Computed properties of In3Al3SbP2As3 (P31m)

This crystal was modelled from InAlPAs (P3m1; itself made from AlAs by substitution) by replacing 33.3% of the P by Sb in an ordered pattern.

We optimised the atoms and lattice with plane-wave PBEsol in our DFT code, keeping the symmetry. We then ran the hybrid HSE06 (VASP) on the result. For comparison we relaxed it with the machine-learned potential SevenNet-0.

Computing times, on virtual CPUs of a shared Intel Xeon (Granite Rapids) server
Method | k-points | One run
PBEsol (our DFT code) | 4×4×4 | 72 s on 1 CPU
r2SCAN (our DFT code) | 4×4×4 | 43 s on 1 CPU
HSE06 (VASP) | 2×2×2 | not given
SevenNet-0 | n/a | under 1 s on 1 CPU
One run is the wall time to compute the 12-atom cell from scratch, at fixed geometry with those k-points, plus any analysis of its bands, orbitals and charges, which differs between methods.

The formation energy's elemental references include orthorhombic P.

The crystal is trigonal (P31m). Its primitive cell in POSCAR format:
In3Al3SbP2As3
1.0
0 0 6.8295
0 7.1768 0
-6.2153 -3.5884 0
Al Sb P As In
3 1 2 3 3
Direct
0.9995 0.3606 0.0273
0.9995 0.6394 0.6667
0.9995 0 0.3061
0.8872 0 0.6667
0.8911 0.3333 0.3333
0.8911 0.6667 0
0.3593 0.3425 0.0092
0.3593 0.6575 0.6667
0.3593 0 0.3241
0.4782 0 0.6667
0.516 0.3333 0.3333
0.516 0.6667 0

Property | PBEsol | HSE06 | SevenNet-0
Band gap (eV) | 0.73 | 1.61 | n/a
Formation energy (eV/atom) | −0.272 | n/a | −0.323
Volume per atom (Å³) | 25.39 | n/a | 26.30
Bulk modulus (GPa) | 64 | n/a | 58

In PBEsol the gap is direct in this ordered cell; the valence edge is mainly As p; the conduction edge is mainly In s and As s. r2SCAN in our DFT code disagrees on the formation energy, giving −0.447 eV/atom. The tight-binding model GFN1-xTB has no result, as it failed a test of convergence.

At 0 K, PBEsol finds no imaginary vibration at the zone centre. Its PBEsol energy of mixing from InAlPAs and InAlSbAs in the P3m1 structure is −9 meV/atom.